Crystal record: AgCo5Sn2 (Pm)

AgCo5Sn2 was built from AgCu5Sn2 (Pm; itself made from Cu3Sn by substitution) by replacing Cu by Co.

How was it computed?
We optimised the atoms and lattice with plane-wave LDA in VASP, keeping the symmetry. For comparison we relaxed it with the machine-learned potential MACE-MPA-0.

Computing times, on virtual CPUs of a shared server
Method | k-points | One run
LDA (VASP) | 8×9×7 | 4.5 min on 16 CPUs
MACE-MPA-0 | n/a | under 1 s on 1 CPU
One run is the wall time to compute the 8-atom cell from scratch, at fixed geometry with those k-points, plus any analysis of its bands, orbitals and charges, which differs between methods.

The density of states is a broadened average over interpolated bands, and can be 20% or more from the value at the Fermi level itself. The spins were started parallel, and another order may lie lower.

Where are the atoms?
The crystal is monoclinic (Pm). Its primitive cell in POSCAR format:
AgCo5Sn2
1.0
4.5869 0 0.0068
0 4.2204 0
-0.0904 0 5.3021
Co Ag Sn
5 1 2
Direct
0.6857 0.5 0.0053
0.847 0 0.2504
0.1441 0.5 0.2479
0.1824 0.5 0.7503
0.3087 0 0.4958
0.8415 0 0.7501
0.6483 0.5 0.4838
0.3422 0 0.0164

What does the calculation predict?
Property | LDA | MACE-MPA-0
Formation energy (eV/atom) | 0.130 | 0.174
Spin moment per atom (μB) | 0.55 | n/a
Volume per atom (Å³) | 12.83 | 13.98
Bulk modulus (GPa) | n/a | 144
Density of states at E_F (states/eV per atom) | 1.30 | n/a

It has no band gap in LDA, and the states at the Fermi level are mainly Co d.

What is known of its stability?
At 0 K, MACE-MPA-0 finds a vibration that is very soft or unstable. In LDA it is unstable against its elements.